Relaxed structures: WTiSi2C4

The Si and Ti atoms of WTiSi2C4 were arranged in different patterns on the sites that they share. All patterns used one cell of 16 atoms with 6 of these sites, and the atoms and the lattice relaxed.

WTiSi2C4 (P3m1), P3m1 order with 20% unlike pairs, relaxed in r2SCAN (VASP):
{"group": "P3m1", "cell": {"a": 3.159, "c": 10.821}, "sites": [["C", "1a", 0, 0, 0.5001], ["C", "1a", 0, 0, 0.9956], ["C", "1b", "1/3", "2/3", 0.7283], ["C", "1c", "2/3", "1/3", 0.2684], ["Si", "1a", 0, 0, 0.3242], ["Si", "1b", "1/3", "2/3", 0.5574], ["Ti", "1a", 0, 0, 0.8007], ["W", "1c", "2/3", "1/3", 0.0734]]}

WTiSi2C4 (P3m1), P3m1 order with 20% unlike pairs, relaxed in PBEsol (Quantum ESPRESSO):
{"group": "P3m1", "cell": {"a": 3.147, "c": 10.79}, "sites": [["C", "1a", 0, 0, 0.5001], ["C", "1a", 0, 0, 0.9951], ["C", "1b", "1/3", "2/3", 0.7292], ["C", "1c", "2/3", "1/3", 0.2674], ["Si", "1a", 0, 0, 0.3236], ["Si", "1b", "1/3", "2/3", 0.5576], ["Ti", "1a", 0, 0, 0.8013], ["W", "1c", "2/3", "1/3", 0.0736]]}

WTiSi2C4 (P3m1), P3m1 order with 40% unlike pairs, relaxed in r2SCAN (VASP):
{"group": "P3m1", "cell": {"a": 3.143, "c": 10.922}, "sites": [["C", "1a", 0, 0, 0.2428], ["C", "1b", "1/3", "2/3", 0.7388], ["C", "1c", "2/3", "1/3", 0.0152], ["C", "1c", "2/3", "1/3", 0.5094], ["Si", "1c", "2/3", "1/3", 0.1941], ["Si", "1c", "2/3", "1/3", 0.6828], ["Ti", "1a", 0, 0, 0.4367], ["W", "1b", "1/3", "2/3", 0.9322]]}

WTiSi2C4 (P3m1), P3m1 order with 40% unlike pairs, relaxed in PBEsol (Quantum ESPRESSO):
{"group": "P3m1", "cell": {"a": 3.13, "c": 10.889}, "sites": [["C", "1a", 0, 0, 0.2605], ["C", "1b", "1/3", "2/3", 0.4911], ["C", "1b", "1/3", "2/3", 0.9849], ["C", "1c", "2/3", "1/3", 0.7568], ["Si", "1b", "1/3", "2/3", 0.3172], ["Si", "1b", "1/3", "2/3", 0.8053], ["Ti", "1c", "2/3", "1/3", 0.5638], ["W", "1a", 0, 0, 0.0684]]}

WTiSi2C4 (P3m1), P3m1 order with 30% unlike pairs, relaxed in PBEsol (Quantum ESPRESSO):
{"group": "P3m1", "cell": {"a": 3.138, "c": 21.633}, "sites": [["C", "1a", 0, 0, 0.1253], ["C", "1a", 0, 0, 0.6224], ["C", "1b", "1/3", "2/3", 0.3735], ["C", "1b", "1/3", "2/3", 0.8717], ["C", "1c", "2/3", "1/3", 0.0102], ["C", "1c", "2/3", "1/3", 0.2401], ["C", "1c", "2/3", "1/3", 0.508], ["C", "1c", "2/3", "1/3", 0.7556], ["Si", "1a", 0, 0, 0.2156], ["Si", "1c", "2/3", "1/3", 0.0997], ["Si", "1c", "2/3", "1/3", 0.5976], ["Si", "1c", "2/3", "1/3", 0.843], ["Ti", "1a", 0, 0, 0.7191], ["Ti", "1c", "2/3", "1/3", 0.3376], ["W", "1b", "1/3", "2/3", 0.4645], ["W", "1b", "1/3", "2/3", 0.9682]]}

WTiSi2C4 (P3m1), P3m1 order with 10% unlike pairs, relaxed in r2SCAN (VASP):
{"group": "P3m1", "cell": {"a": 3.147, "c": 21.715}, "sites": [["C", "1a", 0, 0, 0.1315], ["C", "1a", 0, 0, 0.6161], ["C", "1b", "1/3", "2/3", 0.363], ["C", "1b", "1/3", "2/3", 0.8827], ["C", "1c", "2/3", "1/3", 0.0169], ["C", "1c", "2/3", "1/3", 0.2473], ["C", "1c", "2/3", "1/3", 0.5018], ["C", "1c", "2/3", "1/3", 0.7492], ["Si", "1a", 0, 0, 0.2193], ["Si", "1c", "2/3", "1/3", 0.1039], ["Si", "1c", "2/3", "1/3", 0.3352], ["Si", "1c", "2/3", "1/3", 0.593], ["Ti", "1a", 0, 0, 0.7154], ["Ti", "1c", "2/3", "1/3", 0.8439], ["W", "1b", "1/3", "2/3", 0.4603], ["W", "1b", "1/3", "2/3", 0.9724]]}

WTiSi2C4 (P3m1), P3m1 order with 10% unlike pairs, relaxed in PBEsol (Quantum ESPRESSO):
{"group": "P3m1", "cell": {"a": 3.133, "c": 21.652}, "sites": [["C", "1a", 0, 0, 0.1314], ["C", "1a", 0, 0, 0.6168], ["C", "1b", "1/3", "2/3", 0.3638], ["C", "1b", "1/3", "2/3", 0.8818], ["C", "1c", "2/3", "1/3", 0.0164], ["C", "1c", "2/3", "1/3", 0.2476], ["C", "1c", "2/3", "1/3", 0.5022], ["C", "1c", "2/3", "1/3", 0.7491], ["Si", "1a", 0, 0, 0.2194], ["Si", "1c", "2/3", "1/3", 0.1037], ["Si", "1c", "2/3", "1/3", 0.3357], ["Si", "1c", "2/3", "1/3", 0.5937], ["Ti", "1a", 0, 0, 0.7154], ["Ti", "1c", "2/3", "1/3", 0.8432], ["W", "1b", "1/3", "2/3", 0.4605], ["W", "1b", "1/3", "2/3", 0.9714]]}
